Relaxed structures: HfTa2N

Hydrostatic pressure was applied to HfTa2N. The atoms and the lattice relaxed at each pressure.

HfTa2N (P4/nmm), relaxed in SCAN+rVV10 (VASP):
{"group": "P4/nmm", "origin": 2, "cell": {"a": 3.258, "c": 11.07}, "sites": [["Hf", "2c", 0.25, 0.25, 0.8994], ["N", "2c", 0.25, 0.25, 0.0942], ["Ta", "2c", 0.25, 0.25, 0.2869], ["Ta", "2c", 0.25, 0.25, 0.5745]]}

HfTa2N (P4/nmm), at 2 GPa, relaxed in r2SCAN (our DFT code):
{"group": "P4/nmm", "origin": 2, "cell": {"a": 3.28, "c": 11.131}, "sites": [["Hf", "2c", 0.25, 0.25, 0.8996], ["N", "2c", 0.25, 0.25, 0.0951], ["Ta", "2c", 0.25, 0.25, 0.2861], ["Ta", "2c", 0.25, 0.25, 0.5742]]}

HfTa2N (P4/nmm), at 2 GPa, relaxed in PBEsol (our DFT code):
{"group": "P4/nmm", "origin": 2, "cell": {"a": 3.251, "c": 11.121}, "sites": [["Hf", "2c", 0.25, 0.25, 0.9011], ["N", "2c", 0.25, 0.25, 0.0961], ["Ta", "2c", 0.25, 0.25, 0.2858], ["Ta", "2c", 0.25, 0.25, 0.5735]]}

HfTa2N (P4/nmm), at 2 GPa, relaxed in r2SCAN+D3(BJ) (our DFT code):
{"group": "P4/nmm", "origin": 2, "cell": {"a": 3.266, "c": 11.103}, "sites": [["Hf", "2c", 0.25, 0.25, 0.8995], ["N", "2c", 0.25, 0.25, 0.095], ["Ta", "2c", 0.25, 0.25, 0.2862], ["Ta", "2c", 0.25, 0.25, 0.574]]}

HfTa2N (P4/nmm), at 2 GPa, relaxed in HSE06 (our DFT code):
{"group": "P4/nmm", "origin": 2, "cell": {"a": 3.277, "c": 11.176}, "sites": [["Hf", "2c", 0.25, 0.25, 0.9025], ["N", "2c", 0.25, 0.25, 0.0971], ["Ta", "2c", 0.25, 0.25, 0.2852], ["Ta", "2c", 0.25, 0.25, 0.5736]]}

HfTa2N (P4/nmm), at 4 GPa, relaxed in r2SCAN (our DFT code):
{"group": "P4/nmm", "origin": 2, "cell": {"a": 3.27, "c": 11.108}, "sites": [["Hf", "2c", 0.25, 0.25, 0.8995], ["N", "2c", 0.25, 0.25, 0.095], ["Ta", "2c", 0.25, 0.25, 0.2862], ["Ta", "2c", 0.25, 0.25, 0.5741]]}

HfTa2N (P4/nmm), at 4 GPa, relaxed in PBEsol (our DFT code):
{"group": "P4/nmm", "origin": 2, "cell": {"a": 3.241, "c": 11.096}, "sites": [["Hf", "2c", 0.25, 0.25, 0.9009], ["N", "2c", 0.25, 0.25, 0.096], ["Ta", "2c", 0.25, 0.25, 0.2858], ["Ta", "2c", 0.25, 0.25, 0.5735]]}

HfTa2N (P4/nmm), at 4 GPa, relaxed in r2SCAN+D3(BJ) (our DFT code):
{"group": "P4/nmm", "origin": 2, "cell": {"a": 3.256, "c": 11.079}, "sites": [["Hf", "2c", 0.25, 0.25, 0.8993], ["N", "2c", 0.25, 0.25, 0.0949], ["Ta", "2c", 0.25, 0.25, 0.2863], ["Ta", "2c", 0.25, 0.25, 0.5739]]}

HfTa2N (P4/nmm), at 4 GPa, relaxed in HSE06 (our DFT code):
{"group": "P4/nmm", "origin": 2, "cell": {"a": 3.266, "c": 11.159}, "sites": [["Hf", "2c", 0.25, 0.25, 0.9024], ["N", "2c", 0.25, 0.25, 0.097], ["Ta", "2c", 0.25, 0.25, 0.2852], ["Ta", "2c", 0.25, 0.25, 0.5736]]}

HfTa2N (P4/nmm), at 6 GPa, relaxed in r2SCAN (our DFT code):
{"group": "P4/nmm", "origin": 2, "cell": {"a": 3.26, "c": 11.084}, "sites": [["Hf", "2c", 0.25, 0.25, 0.8993], ["N", "2c", 0.25, 0.25, 0.0949], ["Ta", "2c", 0.25, 0.25, 0.2862], ["Ta", "2c", 0.25, 0.25, 0.574]]}

HfTa2N (P4/nmm), at 6 GPa, relaxed in PBEsol (our DFT code):
{"group": "P4/nmm", "origin": 2, "cell": {"a": 3.231, "c": 11.072}, "sites": [["Hf", "2c", 0.25, 0.25, 0.9007], ["N", "2c", 0.25, 0.25, 0.0958], ["Ta", "2c", 0.25, 0.25, 0.2858], ["Ta", "2c", 0.25, 0.25, 0.5734]]}

HfTa2N (P4/nmm), at 6 GPa, relaxed in SCAN+rVV10 (VASP):
{"group": "P4/nmm", "origin": 2, "cell": {"a": 3.227, "c": 11.005}, "sites": [["Hf", "2c", 0.25, 0.25, 0.899], ["N", "2c", 0.25, 0.25, 0.0939], ["Ta", "2c", 0.25, 0.25, 0.2868], ["Ta", "2c", 0.25, 0.25, 0.5741]]}

HfTa2N (P4/nmm), at 6 GPa, relaxed in r2SCAN+D3(BJ) (our DFT code):
{"group": "P4/nmm", "origin": 2, "cell": {"a": 3.246, "c": 11.056}, "sites": [["Hf", "2c", 0.25, 0.25, 0.8992], ["N", "2c", 0.25, 0.25, 0.0948], ["Ta", "2c", 0.25, 0.25, 0.2863], ["Ta", "2c", 0.25, 0.25, 0.5739]]}

HfTa2N (P4/nmm), at 6 GPa, relaxed in HSE06 (our DFT code):
{"group": "P4/nmm", "origin": 2, "cell": {"a": 3.256, "c": 11.134}, "sites": [["Hf", "2c", 0.25, 0.25, 0.9022], ["N", "2c", 0.25, 0.25, 0.0968], ["Ta", "2c", 0.25, 0.25, 0.2852], ["Ta", "2c", 0.25, 0.25, 0.5735]]}
